Relaxed structures from a DFT study of interstitial Si in GeO2 (P42/mnm)

They can include metastable forms and reference structures, such as a clean host or a free molecule. Learned potentials proposed many of the starting structures, and made any amorphous part.

A periodic cell (Ge32O64Si, charge +3, net moment 1 μB), relaxed in DD-RSH-CAM:
97
Lattice="0 8.8233 -5.7402 8.8233 0 -5.7402 -8.8233 0 -5.7402" pbc="T T T"
O 0.801 7.95 -15.797
O -1.383 7.467 -14.371
Ge -0.032 8.653 -14.276
O -0.868 5.276 -12.959
O -3.55 7.946 -12.959
O 0.845 3.554 -12.908
Ge -2.204 6.611 -12.899
Ge 2.197 6.606 -12.93
O 0.863 7.929 -12.9
O 5.275 7.946 -12.901
O 1.254 1.341 -11.461
O -1.355 3.057 -11.485
Ge -0.047 4.487 -11.537
O 1.36 5.732 -11.485
O -3.062 5.76 -11.492
O -5.785 7.463 -11.487
O -1.345 7.459 -11.492
O 3.054 7.456 -11.499
O 7.439 7.468 -11.488
Ge -4.378 8.696 -11.535
Ge 0.013 8.808 -11.488
O -0.724 1.001 -10.061
Si 0.676 1.922 -10.06
Ge -2.346 2.293 -10.059
Ge 3.698 2.434 -10.063
O 0.761 3.515 -10.061
O 5.165 3.463 -10.061
O -3.599 3.587 -10.06
O -5.279 5.263 -10.06
O -0.855 5.273 -10.06
O 3.595 5.279 -10.061
Ge -6.622 6.581 -10.059
Ge -2.2 6.605 -10.06
Ge 2.195 6.63 -10.061
Ge 6.613 6.62 -10.059
O -3.542 7.925 -10.06
O 0.859 7.961 -10.062
O 5.258 7.968 -10.06
O 1.252 1.344 -8.656
O -3.067 1.356 -8.633
O -5.77 3.06 -8.621
O -1.353 3.057 -8.635
O 3.126 3.122 -8.574
Ge -4.434 4.42 -8.634
Ge -0.048 4.488 -8.583
O 1.36 5.733 -8.637
O -7.486 5.761 -8.621
O -3.061 5.76 -8.63
O 5.79 5.772 -8.627
O -5.784 7.464 -8.632
O -1.344 7.46 -8.628
O 3.054 7.455 -8.622
Ge -4.377 8.697 -8.585
Ge 0.014 8.807 -8.635
Ge 4.382 8.822 -8.635
Ge 4.441 4.586 -8.536
O -5.285 0.835 -7.157
O -0.871 0.808 -7.183
O 3.538 0.836 -7.224
Ge -6.622 2.21 -7.206
Ge -2.221 2.203 -7.19
Ge 2.199 2.208 -7.175
Ge 6.602 2.204 -7.192
O -3.549 3.602 -7.2
O 0.845 3.556 -7.212
O 5.274 3.601 -7.18
O -5.271 5.312 -7.229
O -0.867 5.277 -7.161
O 3.551 5.311 -7.151
Ge -2.203 6.613 -7.222
Ge 2.195 6.607 -7.191
O 0.861 7.93 -7.221
O 1.345 1.345 -5.768
O -1.361 3.041 -5.75
O -5.698 3.122 -5.809
O 3.053 3.059 -5.76
Ge -4.381 4.589 -5.846
O -3.032 5.774 -5.752
O 1.34 5.762 -5.758
Ge -0.032 8.656 -5.839
Ge 4.383 -0.001 -5.745
O -3.107 1.357 -5.729
O 5.757 1.357 -5.747
Ge 0.007 4.402 -5.742
Ge 4.388 4.42 -5.747
O -5.237 0.741 -4.32
O -0.83 0.816 -4.321
O 3.544 0.854 -4.32
Ge -2.079 2.118 -4.321
Ge 2.2 2.203 -4.32
O 0.845 3.542 -4.321
O -0.867 5.258 -4.32
O 1.346 1.345 -2.871
O -3.103 1.356 -2.911
O -1.362 3.041 -2.892
Ge 0.006 4.401 -2.898
O -0.868 0.807 -1.459

A periodic cell (Ge32O64Si), relaxed in DD-RSH-CAM:
97
Lattice="0 8.8233 -5.7402 8.8233 0 -5.7402 -8.8233 0 -5.7402" pbc="T T T"
O 0.849 7.992 -15.79
O -1.348 7.433 -14.359
O 3.039 7.47 -14.355
Ge -0.039 8.79 -14.335
O -0.922 5.323 -12.965
Ge -2.209 6.606 -12.927
Ge 2.204 6.614 -12.913
O -3.495 7.884 -12.936
O 0.816 7.937 -12.912
O 5.304 7.91 -12.887
O 0.729 3.709 -12.742
O 0.679 1.442 -11.589
Si 1.596 2.789 -11.482
O -1.457 3.091 -11.488
Ge -4.391 4.417 -11.485
Ge 4.434 4.531 -11.479
Ge -0.226 4.617 -11.481
O -3.046 5.745 -11.483
O 1.309 5.845 -11.474
O -1.358 7.44 -11.48
O -5.75 7.466 -11.482
O 3.065 7.474 -11.484
Ge -4.292 8.686 -11.481
Ge -0.026 8.783 -11.477
Ge 4.409 8.807 -11.481
Ge 8.682 8.781 -11.484
O 2.969 3.677 -11.371
O 0.688 3.669 -10.219
O -5.261 5.272 -10.063
O 5.304 7.909 -10.075
O -0.995 0.756 -9.964
Ge -2.22 2.187 -10.048
O -3.55 3.572 -10.05
O 5.253 3.561 -10.042
O -0.928 5.318 -9.998
O 3.677 5.439 -9.953
Ge -6.631 6.619 -10.044
Ge -2.216 6.599 -10.036
Ge 2.215 6.614 -10.045
Ge 6.645 6.567 -10.032
O -3.495 7.884 -10.026
O 0.82 7.944 -10.046
Ge 2.489 1.87 -9.738
O -5.698 3.018 -8.766
Ge 4.501 8.713 -8.674
O -3.076 1.353 -8.607
O 5.737 1.362 -8.622
O -1.345 3.051 -8.615
Ge -4.399 4.428 -8.626
Ge -0.004 4.394 -8.62
Ge 4.428 4.433 -8.601
O -7.48 5.738 -8.609
O -3.041 5.738 -8.603
O 1.349 5.726 -8.621
O 5.795 5.738 -8.612
O -1.349 7.42 -8.611
O 3.029 7.48 -8.601
Ge -0.044 8.786 -8.623
O 1.374 1.26 -8.451
O 3.112 3.011 -8.481
Ge -4.319 8.717 -8.548
Ge -6.308 1.895 -7.485
O -5.192 5.382 -7.254
O -5.092 0.662 -7.231
O -0.879 0.83 -7.159
O 3.597 0.801 -7.174
Ge -2.226 2.2 -7.178
Ge 6.602 2.177 -7.178
O -3.597 3.544 -7.174
O 0.848 3.541 -7.179
O 5.268 3.567 -7.177
O -0.84 5.236 -7.177
O 3.56 5.271 -7.162
Ge -2.176 6.569 -7.19
Ge 2.186 6.616 -7.179
O 0.832 7.967 -7.179
Ge 2.2 2.195 -7.104
O -3.071 1.318 -5.74
O 1.351 1.326 -5.74
O 5.745 1.326 -5.738
O -1.371 3.046 -5.743
O 3.064 3.043 -5.742
Ge 0 4.392 -5.741
O -3.008 5.738 -5.746
O 1.347 5.764 -5.739
O -1.347 7.4 -5.736
Ge 2.197 2.192 -4.377
O -5.089 0.666 -4.252
O -0.878 0.833 -4.321
O 3.595 0.799 -4.308
Ge -2.223 2.207 -4.303
O 0.85 3.543 -4.303
O -0.843 5.234 -4.305
O 1.381 1.274 -3.007
O -1.332 3.044 -2.86
Ge 0 4.397 -2.862
O -1.052 0.711 -1.533
